Computed properties of Sn2SiGe (Imm2)

This crystal was derived from SnGe (Imm2; itself made from Ge by substitution) by replacing 50% of the Ge by Si in an ordered pattern.

Method
Structure relaxed by PBE in the program VASP. Relaxed separately: the machine-learned potential PET-OMat-S.

Computing times, on virtual CPUs of a shared server
Method | k-points | One run
PBE (VASP) | 6×6×6 | not given
r2SCAN (VASP) | 6×6×6 | not given
HSE06 (PySCF) | 3×3×3 | 45 min on 1 CPU
PET-OMat-S | n/a | under 1 s on 1 CPU
One run is the wall time to compute the 8-atom cell from scratch, at fixed geometry with those k-points, plus any analysis of its bands, orbitals and charges, which differs between methods.

Structure
The crystal is orthorhombic (Imm2). Its primitive cell in fractional coordinates:
a, b, c = 4.334, 7.497, 8.316 Å; α, β, γ = 63.21°, 105.1°, 90°
Ge 0.409 0.2373 0.8179
Ge 0.591 0.0553 0.1821
Si 0.3418 0.0037 0.6836
Si 0.6582 0.6874 0.3164
Sn 0.1558 0.1666 0.3116
Sn 0.9011 0.7846 0.8022
Sn 0.0989 0.5868 0.1978
Sn 0.8442 0.4783 0.6884

Properties
Property | Method and value
Formation energy (eV/atom) | PBE gives 0.109, PET-OMat-S gives 0.096
Volume per atom (Å³) | PBE gives 28.84, PET-OMat-S gives 28.94
Bulk modulus (GPa) | PET-OMat-S gives 49

It has no band gap in PBE.

Stability
At 0 K, local-orbital PBE in the program CP2K finds no imaginary vibration at the zone centre. In PBE it is unstable against its elements.